Relaxed structures: TiWSi4

Films of TiWSi4 with (110) faces were cut to different thicknesses. Each has the bulk's composition, and bare surfaces. Indices refer to the conventional cell of the ordered crystal (F222). The in-plane lattice was held at the bulk's, and all atoms relaxed.

The (110) surface of TiWSi4 (F222), 4.0 Å film, relaxed in PBEsol (VASP):
12
Lattice="8.5277 0 0 0 4.7115 0 0 0 16.3124" pbc="T T F"
Si 1.502 3.103 6.993
Si 4.893 3.103 6.994
Si 0.357 0.739 7.077
Si 6.039 0.74 7.077
Ti 3.198 0.8 7.091
W 7.462 3.303 7.487
W 3.198 2.68 8.826
Si 1.775 0.532 9.235
Si 4.621 0.532 9.236
Ti 7.462 0.471 9.221
Si 0.63 2.879 9.319
Si 5.766 2.88 9.319
